Relaxed structures: Ta6C5Si

The outermost plane of Ta on both faces of a (100) film of Ta6C5Si was replaced by Nb or Mo. The film has 24 atoms in its cell. They relaxed, at the in-plane lattice that an earlier step gave it.

A (100) film of Ta6C5Si, about 10 Å thick ({110} on the underlying cubic axes), relaxed in PBE:
24
Lattice="4.6109 0 0 0 6.5161 0 0 0 21.3285" pbc="T T F"
C 2.305 3.312 6.706
Ta 0 3.513 6.748
Ta 0 6.26 6.739
C 2.305 6.454 6.697
Ta 2.305 1.612 8.036
Si 0 1.627 8.145
Ta 2.305 4.89 8.195
C 0 4.895 8.321
C 2.305 3.266 9.845
C 2.305 0.004 9.873
Ta 0 3.344 9.926
Ta 0 6.442 9.941
Ta 2.305 1.716 11.388
Ta 2.305 4.813 11.403
C 0 1.638 11.455
C 0 4.892 11.483
C 2.305 3.262 13.007
Ta 0 3.267 13.134
Si 2.305 0.015 13.184
Ta 0 0.03 13.293
C 0 1.703 14.631
Ta 2.305 1.897 14.59
Ta 2.305 4.644 14.58
C 0 4.845 14.623

A (100) film of Ta6C5Si, about 10 Å thick ({110} on the underlying cubic axes), with Nb for the outermost Ta, relaxed in PBE:
24
Lattice="4.6109 0 0 0 6.5161 0 0 0 20.9331" pbc="T T F"
C 2.305 3.314 6.523
Nb 0 6.272 6.547
C 2.305 6.456 6.512
Nb 0 3.503 6.556
Ta 2.305 1.613 7.842
Si 0 1.628 7.934
Ta 2.305 4.893 7.993
C 0 4.896 8.126
C 2.305 0.003 9.677
Ta 0 3.339 9.728
C 2.305 3.266 9.656
Ta 0 6.447 9.742
Ta 2.305 1.71 11.191
Ta 2.305 4.818 11.205
C 0 1.639 11.256
C 0 4.891 11.277
C 2.305 3.262 12.807
Ta 0 3.265 12.94
Si 2.305 0.014 12.999
Ta 0 0.029 13.091
C 0 1.701 14.421
Nb 2.305 1.885 14.386
Nb 2.305 4.655 14.377
C 0 4.843 14.41

A (100) film of Ta6C5Si, about 10 Å thick ({110} on the underlying cubic axes), with Mo for the outermost Ta, relaxed in PBE:
24
Lattice="4.6109 0 0 0 6.5161 0 0 0 20.9331" pbc="T T F"
C 2.305 3.358 6.506
C 2.305 6.446 6.495
Mo 0 3.495 6.673
Mo 0 6.309 6.668
Ta 2.305 1.642 7.796
Si 0 1.639 7.939
Ta 2.305 4.916 7.983
C 0 4.903 8.13
C 2.305 0.005 9.69
Ta 0 3.334 9.728
C 2.305 3.266 9.663
Ta 0 6.465 9.752
C 0 1.636 11.243
Ta 2.305 1.693 11.181
Ta 2.305 4.824 11.205
C 0 4.892 11.27
C 2.305 3.255 12.803
Si 2.305 0.002 12.994
Ta 0 3.242 12.951
Ta 0 -0.001 13.137
Mo 2.305 1.848 14.265
Mo 2.305 4.662 14.26
C 0 1.711 14.438
C 0 4.8 14.428
